Tetragonal BaScFe2O5 from first principles

The starting structure is that of BaYMn2O5 (P4/nmm), with Mn replaced by Fe, and Y replaced by Sc.

Method
VASP relaxed the atoms and the lattice in PBE+U, with PBE PAW potentials (O, Sc_sv, Fe_pv, Ba_sv_GW), a 520 eV cutoff, Gaussian smearing of 0.05 eV, U = 5.3 eV on Fe d and 4×4×3 k-points along the computed cell's own vectors. r2SCAN was run once at that geometry, with no U, from the same starting spins. The spins are collinear and spin–orbit coupling is left out, so no moment has an orbital part. An atom's moment is the part within a sphere round it, so the atoms' moments needn't add up to the cell's. In a test, such moments on V to Ni lay typically 0.2 to 0.4 μB from measured ordered moments. In a test, a search of spin orders like the one below ended with antiparallel spins for three in four known antiferromagnets, and with parallel ones for seven in eight ferromagnets.

Computing times, on virtual CPUs of a shared Intel Xeon server
Method | k-points | Work | Runs | Total CPU time
PBE+U (VASP) | 4×4×3 | 1 cell of 18 atoms, relaxed | 9 | 96 min
r2SCAN (VASP) | 4×4×3 | 1 cell of 18 atoms, fixed geometry | 1 | 31 min
A total includes any relaxation, mostly from another method's geometry, and further runs for band edges, spin states, other properties or references, whose cells and meshes can differ.

A machine-learned potential finds that the relaxed structure, once disturbed, distorts and gains about 103 meV per atom or more. The PBE+U formation energy is against the pure elements, each relaxed by the same method but with no U on Fe. It includes the fitted corrections of Wang et al. (2021) that the Materials Project uses: −0.687 eV for each O and −2.256 eV for each Fe. In a test on known compounds, such values lay typically 0.05 eV per atom from measured enthalpies, and over 0.18 in one case of ten. It doesn't show whether the crystal is stable against other compounds.

Structure
The crystal is tetragonal (P4/nmm). Its 18-atom cell in extended XYZ format, in Å:
18
Lattice="5.4917 0 0 0 5.4917 0 0 0 7.6805" pbc="T T T"
O 0 2.746 7.529
O 2.746 0 0.152
O 1.356 4.102 5.156
O 4.136 1.39 5.156
O 4.136 4.102 5.156
O 1.356 1.39 5.156
O 4.102 1.356 2.525
O 1.39 4.136 2.525
O 4.102 4.136 2.525
O 1.39 1.356 2.525
Sc 0 0 3.84
Sc 2.746 2.746 3.84
Fe 2.746 0 2.079
Fe 0 2.746 5.602
Fe 0 2.746 2.25
Fe 2.746 0 5.43
Ba 0 0 0
Ba 2.746 2.746 0

Spin moments in μB, in the same order of atoms:
PBE+U: −0.15 0.15 −0.04 −0.04 −0.04 −0.04 0.04 0.04 0.04 0.04 0.00 0.00 4.14 −4.14 −3.69 3.69 0.00 0.00
r2SCAN: −0.19 0.19 −0.02 −0.02 −0.02 −0.02 0.02 0.02 0.02 0.02 0.00 0.00 3.86 −3.86 −3.58 3.58 0.00 0.00

Results
Net spin moment of the 18-atom cell: PBE+U gives 0.00 μB, r2SCAN gives 0.00 μB
Formation energy: PBE+U gives −2.503 eV/atom
Volume: PBE+U gives 12.87 Å³ per atom

In PBE+U the state given has antiparallel spins that cancel, and a gap at the computed k-points. Its spins started with sizes of 5 μB on Fe. The crystal was first relaxed from a start with parallel spins, and two other patterns of signs were then tried at that geometry. The lower lay 122 meV per atom of Fe below the first state, so it was relaxed in its turn and is the one given. The first had parallel spins, with a net moment of 18.00 μB for this cell. An order that wasn't tried may lie lower. The relaxation kept the symmetry of the atoms and their starting spins. Any distortions of under 0.02 Å were then averaged out.